Relaxed structures: K2Li4LaAcAs4

Biaxial strain was applied to K2Li4LaAcAs4 in the (001) plane. Positive strain is tensile. Indices refer to the conventional cell of the ordered crystal (C2/m). The atoms and the rest of the lattice relaxed, so that the only stress is the imposed one.

K2Li4LaAcAs4 (C2/m), relaxed in r2SCAN:
{"group": "C2/m", "cell": {"a": 19.077, "b": 4.491, "c": 7.785, "beta": 114.06}, "sites": [["Ac", "2a", 0, 0, 0], ["As", "4i", 0.1058, 0, 0.7686], ["As", "4i", 0.108, 0.5, 0.2783], ["K", "4i", 0.2496, 0.5, 0.7469], ["La", "2d", 0, 0.5, 0.5], ["Li", "4i", 0.1265, 0, 0.4615], ["Li", "4i", 0.1276, 0.5, 0.9586]]}

K2Li4LaAcAs4 (C2/m), -0.5% biaxial strain in the (001) plane, relaxed in r2SCAN:
{"group": "C2/m", "cell": {"a": 18.985, "b": 4.469, "c": 7.795, "beta": 113.9}, "sites": [["Ac", "2a", 0, 0, 0], ["As", "4i", 0.1061, 0, 0.7681], ["As", "4i", 0.1085, 0.5, 0.2779], ["K", "4i", 0.2496, 0.5, 0.7469], ["La", "2d", 0, 0.5, 0.5], ["Li", "4i", 0.1271, 0, 0.4611], ["Li", "4i", 0.1282, 0.5, 0.9581]]}

K2Li4LaAcAs4 (C2/m), -0.5% biaxial strain in the (001) plane, relaxed in PBEsol:
{"group": "C2/m", "cell": {"a": 18.701, "b": 4.44, "c": 7.743, "beta": 114.1}, "sites": [["Ac", "2a", 0, 0, 0], ["As", "4i", 0.1049, 0, 0.7666], ["As", "4i", 0.1074, 0.5, 0.2771], ["K", "4i", 0.2496, 0.5, 0.7471], ["La", "2d", 0, 0.5, 0.5], ["Li", "4i", 0.1264, 0, 0.4602], ["Li", "4i", 0.1273, 0.5, 0.9573]]}

K2Li4LaAcAs4 (C2/m), +0.5% biaxial strain in the (001) plane, relaxed in r2SCAN:
{"group": "C2/m", "cell": {"a": 19.104, "b": 4.514, "c": 7.777, "beta": 113.73}, "sites": [["Ac", "2d", 0, 0.5, 0.5], ["As", "4i", 0.1054, 0.5, 0.9417], ["As", "4i", 0.1075, 0, 0.4363], ["K", "4i", 0.2496, 0, 0.2524], ["La", "2a", 0, 0, 0], ["Li", "4i", 0.1259, 0.5, 0.2899], ["Li", "4i", 0.127, 0, 0.7949]]}

K2Li4LaAcAs4 (C2/m), +0.5% biaxial strain in the (001) plane, relaxed in PBEsol:
{"group": "C2/m", "cell": {"a": 18.815, "b": 4.484, "c": 7.725, "beta": 113.94}, "sites": [["Ac", "2d", 0, 0.5, 0.5], ["As", "4i", 0.1041, 0.5, 0.9406], ["As", "4i", 0.1064, 0, 0.435], ["K", "4i", 0.2496, 0, 0.2524], ["La", "2a", 0, 0, 0], ["Li", "4i", 0.1251, 0.5, 0.2892], ["Li", "4i", 0.1261, 0, 0.794]]}

K2Li4LaAcAs4 (C2/m), +1% biaxial strain in the (001) plane, relaxed in r2SCAN:
{"group": "C2/m", "cell": {"a": 19.121, "b": 4.536, "c": 7.769, "beta": 113.36}, "sites": [["Ac", "2d", 0, 0.5, 0.5], ["As", "4i", 0.105, 0.5, 0.9403], ["As", "4i", 0.1071, 0, 0.4349], ["K", "4i", 0.2497, 0, 0.252], ["La", "2a", 0, 0, 0], ["Li", "4i", 0.1255, 0.5, 0.2884], ["Li", "4i", 0.1262, 0, 0.793]]}

K2Li4LaAcAs4 (C2/m), +1% biaxial strain in the (001) plane, relaxed in PBEsol:
{"group": "C2/m", "cell": {"a": 18.829, "b": 4.507, "c": 7.717, "beta": 113.57}, "sites": [["Ac", "2d", 0, 0.5, 0.5], ["As", "4i", 0.1037, 0.5, 0.9393], ["As", "4i", 0.106, 0, 0.4336], ["K", "4i", 0.2497, 0, 0.252], ["La", "2a", 0, 0, 0], ["Li", "4i", 0.1245, 0.5, 0.2876], ["Li", "4i", 0.1254, 0, 0.7921]]}

K2Li4LaAcAs4 (C2/m), +1% biaxial strain in the (001) plane, other dimensions held, relaxed in r2SCAN:
{"group": "C2/m", "cell": {"a": 19.171, "b": 4.536, "c": 7.798, "beta": 113.6}, "sites": [["Ac", "2d", 0, 0.5, 0.5], ["As", "4i", 0.1048, 0.5, 0.9407], ["As", "4i", 0.1069, 0, 0.4353], ["K", "4i", 0.2496, 0, 0.2526], ["La", "2a", 0, 0, 0], ["Li", "4i", 0.125, 0.5, 0.2885], ["Li", "4i", 0.1261, 0, 0.7936]]}

K2Li4LaAcAs4 (C2/m), +1% biaxial strain in the (001) plane, other dimensions held, relaxed in PBEsol:
{"group": "C2/m", "cell": {"a": 18.884, "b": 4.507, "c": 7.747, "beta": 113.82}, "sites": [["Ac", "2d", 0, 0.5, 0.5], ["As", "4i", 0.1034, 0.5, 0.9396], ["As", "4i", 0.1057, 0, 0.4339], ["K", "4i", 0.2496, 0, 0.2524], ["La", "2a", 0, 0, 0], ["Li", "4i", 0.124, 0.5, 0.2877], ["Li", "4i", 0.1251, 0, 0.7926]]}
